Relaxed structures: CsTe2O6

One point defect at a time was put into CsTe2O6: Te interstitial; Cs interstitial; N interstitial. The perfect cell has 36 atoms. Its lattice was held, and the atoms relaxed.

CsTe2O6 (Fd-3m), relaxed in r2SCAN+SOC:
{"group": "Fd-3m", "origin": 2, "cell": {"a": 10.447}, "sites": [["Cs", "8b", 0.125, 0.125, 0.625], ["O", "48f", 0.0668, 0.375, 0.375], ["Te", "16c", 0, 0, 0]]}

A neutral Te interstitial in CsTe2O6 (Fd-3m), 36-atom cell, relaxed in r2SCAN:
37
Lattice="-5.2228 0 5.2228 -5.2228 0 -5.2228 0 -10.4456 0" pbc="T T T"
O -5.271 -2.357 -5.12
Te -6.44 -1.466 -3.962
Te -3.928 -9.193 -3.866
Te -3.743 -4.261 -3.646
O -4.998 -0.306 -3.354
O -5.008 -5.432 -2.966
O -7.647 -0.59 -2.729
O -5.837 -2.634 -2.497
O -2.713 -9.762 -2.417
O -4.94 -8.35 -2.45
Cs -8.049 -7.8 -2.346
Te -3.973 -6.991 -1.283
Te -6.678 -3.972 -1.297
Te -8.945 -1.283 -1.341
O -7.611 -2.442 -0.549
Cs -0.832 -5.421 -0.381
O -2.55 -8.099 -0.334
O -3.626 -5.083 -0.201
Cs -5.029 -0.226 -0.177
O -8.438 -4.929 -0.11
O -1.781 -0.184 -0.11
O -10.416 -8.496 0.009
O -8.167 -10.22 0.13
O -5.097 -7.627 0.061
O -5.436 -3.189 0.41
O -2.691 -2.569 0.572
O -8.155 -7.627 1.041
Te -6.426 -6.426 1.301
Te -3.95 -3.961 1.281
O -4.897 -5.42 2.129
O -2.473 -4.613 2.336
O -7.492 -5.128 2.451
O -4.367 -2.777 2.746
O -6.061 -7.547 2.819
Cs -7.102 -1.99 2.766
O -5.253 -10.085 2.945
Te -6.483 -9.144 3.936

A neutral Te interstitial in CsTe2O6 (Fd-3m), 36-atom cell, relaxed in PBEsol:
37
Lattice="-5.2294 0 5.2294 -5.2294 0 -5.2294 0 -10.4587 0" pbc="T T T"
O -5.23 -8.474 -5.205
O -5.245 -2.294 -5.155
Te -6.459 -1.456 -3.954
Te -3.955 -9.2 -3.872
Te -3.738 -4.238 -3.652
O -5.02 -0.295 -3.309
O -4.998 -5.425 -2.899
O -7.663 -0.584 -2.72
O -2.697 -9.816 -2.463
O -4.956 -8.327 -2.467
O -5.804 -2.651 -2.508
Cs -8.063 -7.833 -2.343
Te -3.96 -6.919 -1.354
Te -1.295 -9.157 -1.265
Te -6.659 -3.979 -1.284
Te -8.979 -1.291 -1.321
O -7.611 -2.461 -0.511
Cs -0.798 -5.472 -0.37
O -2.601 -8.109 -0.322
O -3.591 -5.099 -0.231
Cs -5.062 -0.17 -0.173
O -5.2 -7.524 -0.069
O -8.432 -4.983 -0.082
O -1.857 -0.185 -0.096
O -8.25 -10.271 0.084
O -5.423 -3.2 0.379
O -2.67 -2.594 0.548
O -8.149 -7.652 0.999
Te -6.439 -6.424 1.298
Te -3.931 -3.986 1.281
O -4.873 -5.471 2.125
O -2.445 -4.656 2.328
O -7.473 -5.051 2.493
O -4.395 -2.82 2.75
O -6.035 -7.585 2.809
Cs -7.098 -2.009 2.796
O -5.244 -10.173 3.055

A neutral Cs interstitial in CsTe2O6 (Fd-3m), 36-atom cell, relaxed in r2SCAN:
37
Lattice="-5.2228 0 5.2228 -5.2228 0 -5.2228 0 -10.4456 0" pbc="T T T"
Te -3.918 -9.143 -3.914
Cs -3.919 -3.927 -3.912
Te -6.538 -1.242 -3.86
O -5.249 -10.374 -3.212
O -2.67 -9.852 -2.658
O -4.618 -7.905 -2.591
Cs -7.796 -7.819 -2.567
O -5.805 -2.426 -2.551
O -7.827 -0.511 -2.597
Cs -2.095 -2.135 -2.078
O -5.273 -5.408 -2.015
Te -1.305 -9.145 -1.301
Te -3.964 -6.602 -1.291
Te -6.527 -3.921 -1.298
Te -9.092 -1.245 -1.308
O -7.783 -2.435 -0.579
O -2.656 -7.803 -0.545
O -3.304 -5.187 -0.059
O -8.441 -10.382 -0.013
O -5.233 -7.338 -0.006
O -7.246 -5.413 -0.048
O -0.04 -1.873 -0.026
Cs -5.264 -0.027 -0.034
O -10.389 -8.435 0.053
O -5.149 -3.152 0.074
O -2.062 -0.045 0.054
O -7.81 -7.909 0.608
O -2.543 -2.656 0.708
Te -6.518 -6.603 1.26
Te -3.915 -3.923 1.312
O -5.284 -5.193 1.916
O -5.772 -7.803 2.566
O -7.795 -5.973 2.648
O -2.683 -4.694 2.551
O -4.529 -2.663 2.685
O -5.18 -0.047 3.167
Cs -5.747 -5.705 4.694

A neutral N interstitial in CsTe2O6 (Fd-3m), 36-atom cell, relaxed in r2SCAN:
37
Lattice="-5.2228 0 5.2228 -5.2228 0 -5.2228 0 -10.4456 0" pbc="T T T"
Te -3.984 -9.229 -3.967
O -5.308 -0.124 -3.24
O -5.944 -2.65 -2.649
O -7.93 -4.645 -2.505
O -5.024 -7.866 -2.31
O -5.214 -5.1 -2.012
Te -1.388 -9.227 -1.351
Te -4.03 -6.647 -1.365
Te -6.581 -3.942 -1.32
O -2.061 -4.549 -0.847
O -2.732 -8.035 -0.694
O -7.974 -2.706 -0.63
Cs -5.293 -10.379 -0.052
O -0.132 -8.529 -0.103
N -2.655 -5.311 -0.15
Cs -10.006 -5.461 0.047
O -7.144 -5.289 -0.043
O -5.422 -3.132 -0.011
O -0.109 -2.062 -0.011
O -8.497 -0.14 0
O -2.068 -0.034 0.013
O -7.49 -7.933 0.351
O -4.916 -7.052 0.362
O -2.799 -2.505 0.663
Te -6.542 -6.613 1.289
Te -1.417 -1.353 1.289
Te -4.092 -3.954 1.36
O -5.535 -5.203 2.176
O -8.104 -6.119 2.286
Cs -7.993 -2.553 2.42
Cs -2.744 -7.928 2.5
O -7.772 -10.031 2.617
O -5.898 -7.882 2.644
O -4.766 -2.646 2.623
O -2.676 -0.647 2.645
O -5.242 -0.035 3.2
Te -4.006 -1.37 3.913

A neutral N interstitial in CsTe2O6 (Fd-3m), 36-atom cell, relaxed in PBEsol:
37
Lattice="-5.2294 0 5.2294 -5.2294 0 -5.2294 0 -10.4587 0" pbc="T T T"
Te -3.975 -9.232 -3.941
O -5.342 -0.095 -3.197
O -2.628 -9.963 -2.574
O -4.787 -7.851 -2.575
O -5.951 -2.661 -2.643
O -5.283 -5.167 -2.107
Te -3.995 -6.603 -1.379
Te -1.372 -9.212 -1.316
Te -6.604 -3.971 -1.344
O -2.01 -4.49 -0.756
O -2.676 -7.953 -0.649
O -7.989 -2.771 -0.601
O -7.172 -5.358 -0.081
N -2.633 -5.233 -0.058
O -2.1 -10.438 0.048
O -5.407 -3.176 -0.034
O -0.142 -2.08 0.021
O -8.498 -0.164 0.024
Cs -5.288 -0.029 -0.025
O -5.159 -7.326 0.121
Cs -9.987 -5.478 0.053
O -7.786 -7.929 0.517
O -2.859 -2.442 0.639
Te -6.553 -6.634 1.287
Te -4.067 -3.933 1.338
Te -1.434 -1.332 1.313
O -5.356 -5.334 2.092
O -8.002 -5.944 2.368
Cs -8.011 -2.513 2.444
Cs -2.693 -7.93 2.52
O -5.871 -7.921 2.607
O -4.816 -2.691 2.621
O -2.729 -4.681 2.691
O -2.693 -0.627 2.661
O -5.301 -0.054 3.207
Te -4.026 -1.391 3.938
O -5.296 -8.496 5.149

A neutral N interstitial in CsTe2O6 (Fd-3m), 36-atom cell, relaxed in r2SCAN+SOC:
37
Lattice="-5.2236 0 5.2236 -5.2236 0 -5.2236 0 -10.4472 0" pbc="T T T"
Te -3.986 -9.231 -3.969
O -5.307 -0.123 -3.241
O -5.945 -2.648 -2.649
O -7.932 -4.646 -2.504
O -5.034 -7.867 -2.3
O -5.213 -5.097 -2.013
Te -1.39 -9.229 -1.353
Te -4.033 -6.65 -1.364
Te -6.582 -3.942 -1.319
O -2.061 -4.55 -0.849
O -2.734 -8.039 -0.694
O -7.975 -2.705 -0.63
N -2.652 -5.313 -0.152
Cs -5.295 -10.379 -0.053
O -0.133 -8.532 -0.104
Cs -10.007 -5.463 0.047
O -7.145 -5.289 -0.043
O -5.424 -3.131 -0.009
O -0.109 -2.063 -0.012
O -8.498 -0.139 0.001
O -2.069 -0.035 0.012
O -7.48 -7.936 0.345
O -4.909 -7.045 0.37
O -2.8 -2.506 0.663
Te -6.542 -6.615 1.288
Te -1.418 -1.354 1.288
Te -4.094 -3.957 1.36
O -5.541 -5.201 2.179
O -8.109 -6.126 2.283
Cs -7.995 -2.554 2.419
Cs -2.746 -7.93 2.501
O -7.773 -10.036 2.616
O -5.899 -7.882 2.646
O -4.767 -2.647 2.623
O -2.676 -0.646 2.645
O -5.242 -0.035 3.2
Te -4.007 -1.369 3.912
